Computed properties of HfTi2Zn3 (P-3m1)

The starting structure is a calculated one from the Alexandria database (agm005706001).

The geometry is from r2SCAN (our DFT code, 500 eV cutoff) under symmetry constraints. Single-point runs followed with the hybrid HSE06 (our DFT code). Values from PBEsol (our DFT code) and the machine-learned potential PET-OMat-S follow a separate relaxation.

Computing times, on virtual CPUs of a shared AMD EPYC server
Method | k-points | One run
r2SCAN (our DFT code) | 9×9×6 | 47 s on 1 CPU
r2SCAN (VASP) | 9×9×6 | not given
PBEsol (our DFT code) | 9×9×6 | 31 s on 1 CPU
MS-B86bl (VASP) | 9×9×6 | not given
r2SCAN+D3(BJ) (our DFT code) | 9×9×6 | 27 s on 1 CPU
HSE06 (our DFT code) | 7×7×5 | 2 min on 2 CPUs
PET-OMat-S | n/a | under 1 s on 1 CPU
PBEsol+DMFT (w2dynamics) | 12×12×8 | not given
One run is the wall time to compute the 6-atom cell from scratch, at fixed geometry with those k-points, plus any analysis of its bands, orbitals and charges, which differs between methods. DMFT's k-points and times are for primitive cells, which can have fewer atoms, and one run covers its bands and all the iterations of its loop.

HSE06 tends to make a metal's bands too wide and its moments too large, so a GGA is often nearer to measurement. The density of states is a broadened average over interpolated bands, and can be 20% or more from the value at the Fermi level itself.

The crystal is trigonal (P-3m1). Its primitive cell in POSCAR format:
HfTi2Zn3
1.0
4.4911 0 0
-2.2456 3.8894 0
0 0 5.5172
Ti Zn Hf
2 3 1
Direct
0.3333 0.6667 0.338
0.6667 0.3333 0.662
0 0 0.5
0.3333 0.6667 0.827
0.6667 0.3333 0.173
0 0 0

Property | r2SCAN | HSE06 | PBEsol | PET-OMat-S
Formation energy (eV/atom) | −0.222 | n/a | −0.202 | −0.190
Volume per atom (Å³) | 16.06 | n/a | 15.73 | 16.43
Bulk modulus (GPa) | n/a | n/a | 127 | 113
Density of states at E_F (states/eV per atom) | 0.36 | 0.25 | 0.37 | n/a
Shear modulus (GPa) | n/a | n/a | 54 | 49
Debye temperature from elasticity (K) | n/a | n/a | 340 | 326
Highest phonon at Γ (cm⁻¹) | n/a | n/a | 261 | 259

It has no band gap in r2SCAN, and the states at the Fermi level are mainly Ti d. It has none in HSE06 either. Dynamical mean-field theory (PBEsol+DMFT in w2dynamics; U = 3.7 eV and J = 0.57 eV on Ti d) describes the paramagnet at 600 K. Such results depend on U and J. The paramagnet is a Fermi liquid. It has a mass enhancement of 1.2 and no large unscreened d moment.

At 0 K, PBEsol finds no imaginary vibration at the zone centre.